Relaxed structures: In2Ga2S3Se

In In2Ga2S3Se, every In atom was replaced by Na, Cu, Au or Tl. Each began in the structure of In2Ga2S3Se, and the atoms and the lattice relaxed within its symmetry.

Na2Ga2S3Se (R3m), unstable to distortion according to a learned potential, relaxed in rVV10:
{"group": "R3m", "cell": {"a": 3.878, "c": 48.879}, "sites": [["Ga", "3a", 0, 0, 0.4729], ["Ga", "3a", 0, 0, 0.524], ["Na", "3a", 0, 0, 0.0381], ["Na", "3a", 0, 0, 0.963], ["S", "3a", 0, 0, 0.1207], ["S", "3a", 0, 0, 0.3981], ["S", "3a", 0, 0, 0.6029], ["Se", "3a", 0, 0, 0.8804]]}

Cu2Ga2S3Se (R3m), unstable to distortion according to a learned potential, relaxed in rVV10:
{"group": "R3m", "cell": {"a": 3.723, "c": 41.91}, "sites": [["Cu", "3a", 0, 0, 0.0473], ["Cu", "3a", 0, 0, 0.9738], ["Ga", "3a", 0, 0, 0.4666], ["Ga", "3a", 0, 0, 0.5257], ["S", "3a", 0, 0, 0.1073], ["S", "3a", 0, 0, 0.3659], ["S", "3a", 0, 0, 0.6257], ["Se", "3a", 0, 0, 0.8878]]}

Au2Ga2S3Se (R3m), unstable to distortion according to a learned potential, relaxed in rVV10:
{"group": "R3m", "cell": {"a": 3.932, "c": 44.428}, "sites": [["Au", "3a", 0, 0, 0.0341], ["Au", "3a", 0, 0, 0.9679], ["Ga", "3a", 0, 0, 0.4701], ["Ga", "3a", 0, 0, 0.5258], ["S", "3a", 0, 0, 0.1158], ["S", "3a", 0, 0, 0.3815], ["S", "3a", 0, 0, 0.6204], ["Se", "3a", 0, 0, 0.8844]]}

Tl2Ga2S3Se (R3m), relaxed in rVV10:
{"group": "R3m", "cell": {"a": 3.912, "c": 47.985}, "sites": [["Ga", "3a", 0, 0, 0.476], ["Ga", "3a", 0, 0, 0.5276], ["S", "3a", 0, 0, 0.3906], ["S", "3a", 0, 0, 0.6079], ["S", "3a", 0, 0, 0.8808], ["Se", "3a", 0, 0, 0.119], ["Tl", "3a", 0, 0, 0.0294], ["Tl", "3a", 0, 0, 0.9689]]}

Na2Ga2S3Se (R3m), held on the lattice of In2Ga2S3Se, relaxed in r2SCAN+D3(BJ):
{"group": "R3m", "cell": {"a": 3.774, "c": 48.149}, "sites": [["Ga", "3a", 0, 0, 0.4761], ["Ga", "3a", 0, 0, 0.5268], ["Na", "3a", 0, 0, 0.0344], ["Na", "3a", 0, 0, 0.9646], ["S", "3a", 0, 0, 0.3956], ["S", "3a", 0, 0, 0.6035], ["S", "3a", 0, 0, 0.8791], ["Se", "3a", 0, 0, 0.1199]]}

Na2Ga2S3Se (R3m), held on the lattice of In2Ga2S3Se, relaxed in rVV10:
{"group": "R3m", "cell": {"a": 3.856, "c": 47.985}, "sites": [["Ga", "3a", 0, 0, 0.4725], ["Ga", "3a", 0, 0, 0.5244], ["Na", "3a", 0, 0, 0.0362], ["Na", "3a", 0, 0, 0.9649], ["S", "3a", 0, 0, 0.1197], ["S", "3a", 0, 0, 0.3968], ["S", "3a", 0, 0, 0.6041], ["Se", "3a", 0, 0, 0.8814]]}
